Relaxed structures: Hf2TiCoV4Ge4

Hydrostatic pressure was applied to Hf2TiCoV4Ge4. The atoms and the lattice relaxed at each pressure.

Hf2TiCoV4Ge4 (Amm2), relaxed in SG4 (VASP):
{"group": "Amm2", "cell": {"a": 5.109, "b": 5.111, "c": 13.986}, "sites": [["Co", "2a", 0, 0, 0.3295], ["Ge", "2a", 0, 0, 0.5501], ["Ge", "2a", 0, 0, 0.8138], ["Ge", "2b", 0.5, 0, 0.0498], ["Ge", "2b", 0.5, 0, 0.3136], ["Hf", "2a", 0, 0, 0.0024], ["Hf", "2b", 0.5, 0, 0.5014], ["Ti", "2b", 0.5, 0, 0.8563], ["V", "8f", 0.2534, 0.2475, 0.6816]]}

Hf2TiCoV4Ge4 (Amm2), at 5 GPa, relaxed in r2SCAN (our DFT code):
{"group": "Amm2", "cell": {"a": 5.095, "b": 5.096, "c": 13.91}, "sites": [["Co", "2a", 0, 0, 0.3296], ["Ge", "2a", 0, 0, 0.5492], ["Ge", "2a", 0, 0, 0.8144], ["Ge", "2b", 0.5, 0, 0.0493], ["Ge", "2b", 0.5, 0, 0.3142], ["Hf", "2a", 0, 0, 0.0027], ["Hf", "2b", 0.5, 0, 0.5017], ["Ti", "2b", 0.5, 0, 0.8555], ["V", "8f", 0.253, 0.2479, 0.6817]]}

Hf2TiCoV4Ge4 (Amm2), at 5 GPa, relaxed in PBEsol (our DFT code):
{"group": "Amm2", "cell": {"a": 5.051, "b": 5.053, "c": 13.849}, "sites": [["Co", "2a", 0, 0, 0.3313], ["Ge", "2a", 0, 0, 0.5489], ["Ge", "2a", 0, 0, 0.8141], ["Ge", "2b", 0.5, 0, 0.0495], ["Ge", "2b", 0.5, 0, 0.3137], ["Hf", "2a", 0, 0, 0.002], ["Hf", "2b", 0.5, 0, 0.5009], ["Ti", "2b", 0.5, 0, 0.8567], ["V", "8f", 0.2533, 0.2471, 0.6816]]}

Hf2TiCoV4Ge4 (Amm2), at 5 GPa, relaxed in SG4 (VASP):
{"group": "Amm2", "cell": {"a": 5.056, "b": 5.058, "c": 13.853}, "sites": [["Co", "2a", 0, 0, 0.333], ["Ge", "2a", 0, 0, 0.5487], ["Ge", "2a", 0, 0, 0.814], ["Ge", "2b", 0.5, 0, 0.0494], ["Ge", "2b", 0.5, 0, 0.3136], ["Hf", "2a", 0, 0, 0.0018], ["Hf", "2b", 0.5, 0, 0.5007], ["Ti", "2b", 0.5, 0, 0.8566], ["V", "8f", 0.2531, 0.2472, 0.6815]]}

Hf2TiCoV4Ge4 (Amm2), at 5 GPa, relaxed in HSE06 (our DFT code):
{"group": "Amm2", "cell": {"a": 5.076, "b": 5.076, "c": 13.923}, "sites": [["Co", "2a", 0, 0, 0.3328], ["Ge", "2a", 0, 0, 0.5504], ["Ge", "2a", 0, 0, 0.8136], ["Ge", "2b", 0.5, 0, 0.05], ["Ge", "2b", 0.5, 0, 0.3134], ["Hf", "2a", 0, 0, 0.0015], ["Hf", "2b", 0.5, 0, 0.5006], ["Ti", "2b", 0.5, 0, 0.8552], ["V", "8f", 0.2538, 0.2474, 0.6815]]}

Hf2TiCoV4Ge4 (Amm2), at 10 GPa, relaxed in r2SCAN (our DFT code):
{"group": "Amm2", "cell": {"a": 5.046, "b": 5.048, "c": 13.791}, "sites": [["Co", "2a", 0, 0, 0.3326], ["Ge", "2a", 0, 0, 0.548], ["Ge", "2a", 0, 0, 0.8144], ["Ge", "2b", 0.5, 0, 0.049], ["Ge", "2b", 0.5, 0, 0.3141], ["Hf", "2a", 0, 0, 0.0021], ["Hf", "2b", 0.5, 0, 0.5011], ["Ti", "2b", 0.5, 0, 0.8558], ["V", "8f", 0.2528, 0.2476, 0.6816]]}

Hf2TiCoV4Ge4 (Amm2), at 10 GPa, relaxed in PBEsol (our DFT code):
{"group": "Amm2", "cell": {"a": 5.004, "b": 5.006, "c": 13.736}, "sites": [["Co", "2a", 0, 0, 0.3343], ["Ge", "2a", 0, 0, 0.5477], ["Ge", "2a", 0, 0, 0.8142], ["Ge", "2b", 0.5, 0, 0.0492], ["Ge", "2b", 0.5, 0, 0.3137], ["Hf", "2a", 0, 0, 0.0014], ["Hf", "2b", 0.5, 0, 0.5003], ["Ti", "2b", 0.5, 0, 0.8569], ["V", "8f", 0.253, 0.2469, 0.6815]]}

Hf2TiCoV4Ge4 (Amm2), at 10 GPa, relaxed in SG4 (VASP):
{"group": "Amm2", "cell": {"a": 5.009, "b": 5.011, "c": 13.739}, "sites": [["Co", "2a", 0, 0, 0.3357], ["Ge", "2a", 0, 0, 0.5475], ["Ge", "2a", 0, 0, 0.8141], ["Ge", "2b", 0.5, 0, 0.0491], ["Ge", "2b", 0.5, 0, 0.3135], ["Hf", "2a", 0, 0, 0.0013], ["Hf", "2b", 0.5, 0, 0.5002], ["Ti", "2b", 0.5, 0, 0.8568], ["V", "8f", 0.2528, 0.247, 0.6813]]}

Hf2TiCoV4Ge4 (Amm2), at 10 GPa, relaxed in HSE06 (our DFT code):
{"group": "Amm2", "cell": {"a": 5.03, "b": 5.03, "c": 13.803}, "sites": [["Co", "2a", 0, 0, 0.6649], ["Ge", "2a", 0, 0, 0.1863], ["Ge", "2a", 0, 0, 0.4507], ["Ge", "2b", 0.5, 0, 0.6866], ["Ge", "2b", 0.5, 0, 0.9503], ["Hf", "2a", 0, 0, 0.9989], ["Hf", "2b", 0.5, 0, 0.4999], ["Ti", "2b", 0.5, 0, 0.1445], ["V", "8f", 0.2535, 0.2473, 0.3186]]}

Hf2TiCoV4Ge4 (Amm2), at 15 GPa, relaxed in r2SCAN (our DFT code):
{"group": "Amm2", "cell": {"a": 5.003, "b": 5.004, "c": 13.687}, "sites": [["Co", "2a", 0, 0, 0.3351], ["Ge", "2a", 0, 0, 0.5469], ["Ge", "2a", 0, 0, 0.8145], ["Ge", "2b", 0.5, 0, 0.0487], ["Ge", "2b", 0.5, 0, 0.314], ["Hf", "2a", 0, 0, 0.0017], ["Hf", "2b", 0.5, 0, 0.5006], ["Ti", "2b", 0.5, 0, 0.8561], ["V", "8f", 0.2526, 0.2474, 0.6815]]}

Hf2TiCoV4Ge4 (Amm2), at 15 GPa, relaxed in PBEsol (our DFT code):
{"group": "Amm2", "cell": {"a": 4.961, "b": 4.963, "c": 13.634}, "sites": [["Co", "2a", 0, 0, 0.3368], ["Ge", "2a", 0, 0, 0.5466], ["Ge", "2a", 0, 0, 0.8143], ["Ge", "2b", 0.5, 0, 0.0489], ["Ge", "2b", 0.5, 0, 0.3136], ["Hf", "2a", 0, 0, 0.001], ["Hf", "2b", 0.5, 0, 0.4998], ["Ti", "2b", 0.5, 0, 0.8572], ["V", "8f", 0.2527, 0.2467, 0.6813]]}

Hf2TiCoV4Ge4 (Amm2), at 15 GPa, relaxed in SG4 (VASP):
{"group": "Amm2", "cell": {"a": 4.967, "b": 4.969, "c": 13.641}, "sites": [["Co", "2a", 0, 0, 0.3379], ["Ge", "2a", 0, 0, 0.5466], ["Ge", "2a", 0, 0, 0.8142], ["Ge", "2b", 0.5, 0, 0.0489], ["Ge", "2b", 0.5, 0, 0.3135], ["Hf", "2a", 0, 0, 0.0009], ["Hf", "2b", 0.5, 0, 0.4997], ["Ti", "2b", 0.5, 0, 0.8571], ["V", "8f", 0.2525, 0.2469, 0.6812]]}

Hf2TiCoV4Ge4 (Amm2), at 15 GPa, relaxed in r2SCAN+rVV10 (our DFT code):
{"group": "Amm2", "cell": {"a": 4.99, "b": 4.991, "c": 13.657}, "sites": [["Co", "2a", 0, 0, 0.3359], ["Ge", "2a", 0, 0, 0.5466], ["Ge", "2a", 0, 0, 0.8145], ["Ge", "2b", 0.5, 0, 0.0487], ["Ge", "2b", 0.5, 0, 0.314], ["Hf", "2a", 0, 0, 0.0016], ["Hf", "2b", 0.5, 0, 0.5004], ["Ti", "2b", 0.5, 0, 0.8563], ["V", "8f", 0.2525, 0.2474, 0.6814]]}

Hf2TiCoV4Ge4 (Amm2), at 15 GPa, relaxed in HSE06 (our DFT code):
{"group": "Amm2", "cell": {"a": 4.989, "b": 4.989, "c": 13.7}, "sites": [["Co", "2a", 0, 0, 0.6631], ["Ge", "2a", 0, 0, 0.1861], ["Ge", "2a", 0, 0, 0.4516], ["Ge", "2b", 0.5, 0, 0.6866], ["Ge", "2b", 0.5, 0, 0.9505], ["Hf", "2a", 0, 0, 0.9992], ["Hf", "2b", 0.5, 0, 0.5002], ["Ti", "2b", 0.5, 0, 0.1442], ["V", "8f", 0.2532, 0.2472, 0.3187]]}
